Relaxed structures: Na4SnO3

In Na4SnO3, every Sn atom was replaced by Cu, Ge or Pb. Each began in the structure of Na4SnO3, and the atoms and the lattice relaxed within its symmetry.

Na4SnO3 (Cc), relaxed in LDA (CP2K):
{"group": "Cc", "cell": {"a": 5.702, "b": 16.281, "c": 5.77, "beta": 109.74}, "sites": [["Na", "4a", 0.0123, 0.4673, 0.252], ["Na", "4a", 0.0411, 0.358, 0.6938], ["Na", "4a", 0.4875, 0.2453, 0.7491], ["Na", "4a", 0.4927, 0.4556, 0.7205], ["O", "4a", 0.2365, 0.0622, 0.9616], ["O", "4a", 0.2577, 0.4341, 0.0094], ["O", "4a", 0.2882, 0.339, 0.4717], ["Sn", "4a", 0.49, 0.357, 0.2494]]}

Na4CuO3 (Cc), spin-polarized, relaxed in r2SCAN (VASP):
{"group": "Cc", "cell": {"a": 5.441, "b": 14.903, "c": 5.627, "beta": 98.89}, "sites": [["Cu", "4a", 0.467, 0.384, 0.2706], ["Na", "4a", 0.0013, 0.4982, 0.2345], ["Na", "4a", 0.0033, 0.0893, 0.2446], ["Na", "4a", 0.0175, 0.3075, 0.7134], ["Na", "4a", 0.4854, 0.1876, 0.7138], ["O", "4a", 0.2226, 0.4069, 0.0098], ["O", "4a", 0.2705, 0.089, 0.9525], ["O", "4a", 0.3384, 0.2967, 0.4683]]}

Na4CuO3 (Cc), spin-polarized, relaxed in PBEsol (GPAW):
{"group": "Cc", "cell": {"a": 5.447, "b": 15.052, "c": 5.665, "beta": 99.06}, "sites": [["Cu", "4a", 0.4681, 0.3849, 0.2685], ["Na", "4a", 0.0015, 0.0899, 0.244], ["Na", "4a", 0.0166, 0.3068, 0.7143], ["Na", "4a", 0.4857, 0.1881, 0.7144], ["Na", "4a", 0.4997, 0.0022, 0.7348], ["O", "4a", 0.2212, 0.4065, 0.0098], ["O", "4a", 0.2714, 0.0902, 0.9539], ["O", "4a", 0.3417, 0.2975, 0.4678]]}

Na4CuO3 (Cc), spin-polarized, relaxed in LDA (CP2K):
{"group": "Cc", "cell": {"a": 5.353, "b": 14.652, "c": 5.552, "beta": 98.76}, "sites": [["Cu", "4a", 0.4691, 0.3852, 0.2671], ["Na", "4a", 0.0008, 0.0886, 0.242], ["Na", "4a", 0.0012, 0.4975, 0.2339], ["Na", "4a", 0.0167, 0.306, 0.7166], ["Na", "4a", 0.4847, 0.1889, 0.7176], ["O", "4a", 0.2208, 0.4065, 0.0077], ["O", "4a", 0.2733, 0.0898, 0.9541], ["O", "4a", 0.3394, 0.2976, 0.4686]]}

Na4GeO3 (Cc), relaxed in r2SCAN (VASP):
{"group": "Cc", "cell": {"a": 5.617, "b": 16.031, "c": 5.713, "beta": 110.47}, "sites": [["Ge", "4a", 0.4848, 0.3598, 0.2569], ["Na", "4a", 0.0165, 0.4662, 0.26], ["Na", "4a", 0.0408, 0.3495, 0.6967], ["Na", "4a", 0.4769, 0.2399, 0.7283], ["Na", "4a", 0.4983, 0.454, 0.7293], ["O", "4a", 0.2271, 0.0676, 0.9549], ["O", "4a", 0.2671, 0.4292, 0.022], ["O", "4a", 0.2945, 0.3422, 0.4594]]}

Na4GeO3 (Cc), relaxed in LDA (CP2K):
{"group": "Cc", "cell": {"a": 5.538, "b": 15.695, "c": 5.63, "beta": 110.32}, "sites": [["Ge", "4a", 0.4852, 0.359, 0.2563], ["Na", "4a", 0.0177, 0.4662, 0.2582], ["Na", "4a", 0.0396, 0.347, 0.6987], ["Na", "4a", 0.4712, 0.2395, 0.7329], ["Na", "4a", 0.4989, 0.4535, 0.7298], ["O", "4a", 0.2297, 0.0684, 0.9536], ["O", "4a", 0.2695, 0.4286, 0.0193], ["O", "4a", 0.2942, 0.3417, 0.4586]]}

Na4PbO3 (Cc), relaxed in PBEsol (GPAW):
{"group": "Cc", "cell": {"a": 5.868, "b": 16.763, "c": 5.943, "beta": 109.42}, "sites": [["Na", "4a", 0.0096, 0.466, 0.2525], ["Na", "4a", 0.0414, 0.3632, 0.6935], ["Na", "4a", 0.4924, 0.4585, 0.7121], ["Na", "4a", 0.498, 0.2461, 0.749], ["O", "4a", 0.2362, 0.0606, 0.9637], ["O", "4a", 0.2482, 0.4351, 0.0114], ["O", "4a", 0.2863, 0.3351, 0.4808], ["Pb", "4a", 0.4938, 0.353, 0.2444]]}

Na4PbO3 (Cc), relaxed in LDA (CP2K):
{"group": "Cc", "cell": {"a": 5.746, "b": 16.353, "c": 5.816, "beta": 108.92}, "sites": [["Na", "4a", 0.0093, 0.467, 0.2499], ["Na", "4a", 0.0392, 0.3629, 0.6927], ["Na", "4a", 0.4892, 0.4574, 0.7132], ["Na", "4a", 0.4987, 0.2473, 0.7555], ["O", "4a", 0.2384, 0.0597, 0.9639], ["O", "4a", 0.25, 0.4357, 0.0067], ["O", "4a", 0.2869, 0.3353, 0.4818], ["Pb", "4a", 0.4943, 0.354, 0.2439]]}

Na4GeO3 (Cc), held on the lattice of Na4SnO3, relaxed in r2SCAN (VASP):
{"group": "Cc", "cell": {"a": 5.783, "b": 16.585, "c": 5.85, "beta": 110.05}, "sites": [["Ge", "4a", 0.4769, 0.3618, 0.2552], ["Na", "4a", 0.0177, 0.4629, 0.265], ["Na", "4a", 0.0448, 0.3557, 0.6949], ["Na", "4a", 0.4896, 0.2452, 0.7384], ["Na", "4a", 0.4987, 0.4566, 0.7212], ["O", "4a", 0.2188, 0.0693, 0.9471], ["O", "4a", 0.2656, 0.4305, 0.0276], ["O", "4a", 0.2938, 0.3433, 0.4581]]}

Na4GeO3 (Cc), held on the lattice of Na4SnO3, relaxed in PBEsol (GPAW):
{"group": "Cc", "cell": {"a": 5.804, "b": 16.629, "c": 5.873, "beta": 110.02}, "sites": [["Ge", "4a", 0.4767, 0.3612, 0.2551], ["Na", "4a", 0.019, 0.4619, 0.2656], ["Na", "4a", 0.0427, 0.3544, 0.6959], ["Na", "4a", 0.4897, 0.2452, 0.737], ["Na", "4a", 0.4996, 0.4568, 0.7225], ["O", "4a", 0.2197, 0.07, 0.9468], ["O", "4a", 0.2654, 0.4299, 0.0264], ["O", "4a", 0.2933, 0.3424, 0.4582]]}

Na4GeO3 (Cc), held on the lattice of Na4SnO3, relaxed in LDA (CP2K):
{"group": "Cc", "cell": {"a": 5.702, "b": 16.301, "c": 5.768, "beta": 109.74}, "sites": [["Ge", "4a", 0.4779, 0.3613, 0.2548], ["Na", "4a", 0.0188, 0.4625, 0.265], ["Na", "4a", 0.0426, 0.3541, 0.6955], ["Na", "4a", 0.486, 0.245, 0.7392], ["Na", "4a", 0.4987, 0.4559, 0.7245], ["O", "4a", 0.2202, 0.0699, 0.9464], ["O", "4a", 0.2685, 0.4299, 0.0252], ["O", "4a", 0.2934, 0.3427, 0.4568]]}
